Monoclinic Bi3Mn2FeO9 from first principles

The starting structure is that of BiFeO3 (C2/m), with the Fe on one of its sites replaced by Mn.

Method
VASP relaxed the atoms and the lattice in PBE+U, with PBE PAW potentials (O, Mn_pv, Fe_pv, Bi), a 520 eV cutoff, Gaussian smearing of 0.05 eV, U = 3.9 eV on Mn d, U = 5.3 eV on Fe d and 3×3×4 k-points along the computed cell's own vectors. r2SCAN was run once at that geometry, with no U, from the same starting spins. The spins are collinear and spin–orbit coupling is left out, so no moment has an orbital part. An atom's moment is the part within a sphere round it, so the atoms' moments needn't add up to the cell's. In a test, such moments on V to Ni lay typically 0.2 to 0.4 μB from measured ordered moments. In a test, a search of spin orders like the one below ended with antiparallel spins for three in four known antiferromagnets, and with parallel ones for seven in eight ferromagnets.

Computing times, on virtual CPUs of a shared Intel Xeon server
Method | k-points | Work | Runs | Total CPU time
PBE+U (VASP) | 3×3×4 | 1 cell of 30 atoms, relaxed | 8 | 5.8 h
r2SCAN (VASP) | 3×3×4 | 1 cell of 30 atoms, fixed geometry | 1 | 1.9 h
A total includes any relaxation, mostly from another method's geometry, and further runs for band edges, spin states, other properties or references, whose cells and meshes can differ.

A machine-learned potential finds that the relaxed structure, once disturbed, distorts and gains about 8 meV per atom or more. In a metal, r2SCAN tends to overstate moments. The PBE+U formation energy is against the pure elements, each relaxed by the same method but with no U on Mn or Fe. It includes the fitted corrections of Wang et al. (2021) that the Materials Project uses: −0.687 eV for each O, −1.668 eV for each Mn and −2.256 eV for each Fe. In a test on known compounds, such values lay typically 0.05 eV per atom from measured enthalpies, and over 0.18 in one case of ten. It doesn't show whether the crystal is stable against other compounds.

Results
Net spin moment of the 30-atom cell: PBE+U gives 26.00 μB, r2SCAN gives 26.00 μB
Formation energy: PBE+U gives −1.730 eV/atom
Volume: PBE+U gives 12.68 Å³ per atom

In PBE+U the state given has parallel spins, and no gap or one of under 0.1 eV. Its spins started with sizes of 5 μB on Mn and 5 μB on Fe. The crystal was first relaxed from a start with parallel spins, and two other patterns of signs were then tried at that geometry. The first state is the one given. The nearest other had antiparallel spins that don't cancel, with a net moment of 18.00 μB for this cell, and lay 68 meV per atom of Fe or Mn above it. An order that wasn't tried may lie lower. The relaxation kept the symmetry of the atoms and their starting spins. Any distortions of under 0.02 Å were then averaged out.

Structure
The crystal is monoclinic, C2/m (No. 12), with a = 17.747 Å, b = 7.996 Å, c = 5.597 Å, β = 106.7°. These and the sites are of the conventional cell, and the computed one has 30 atoms.

Element | Site | Position | Spin moment in PBE+U (μB) | Spin moment in r2SCAN (μB)
O | 4i | 0.3857, 0, 0.5967 | −0.07 | −0.01
O | 4g | 0, 0.3005, 0 | −0.04 | 0.02
O | 8j | 0.1797, 0.2182, 0.2248 | 0.05 | 0.11
O | 8j | 0.3449, 0.2943, 0.2914 | 0.07 | 0.12
O | 4h | 0, 0.3164, 1/2 | −0.08 | −0.02
O | 4i | 0.0585, 0, 0.3679 | −0.03 | 0.02
O | 4i | 0.2752, 0, 0.0796 | 0.14 | 0.19
Mn | 8j | 0.0846, 0.2557, 0.3387 | 4.06 | 3.88
Fe | 4e | 1/4, 1/4, 0 | 4.29 | 4.10
Bi | 4i | 0.2464, 0, 0.4584 | 0.03 | 0.03
Bi | 4i | 0.4222, 0, 0.1975 | 0.03 | 0.03
Bi | 4i | 0.0843, 0, 0.7967 | 0.03 | 0.03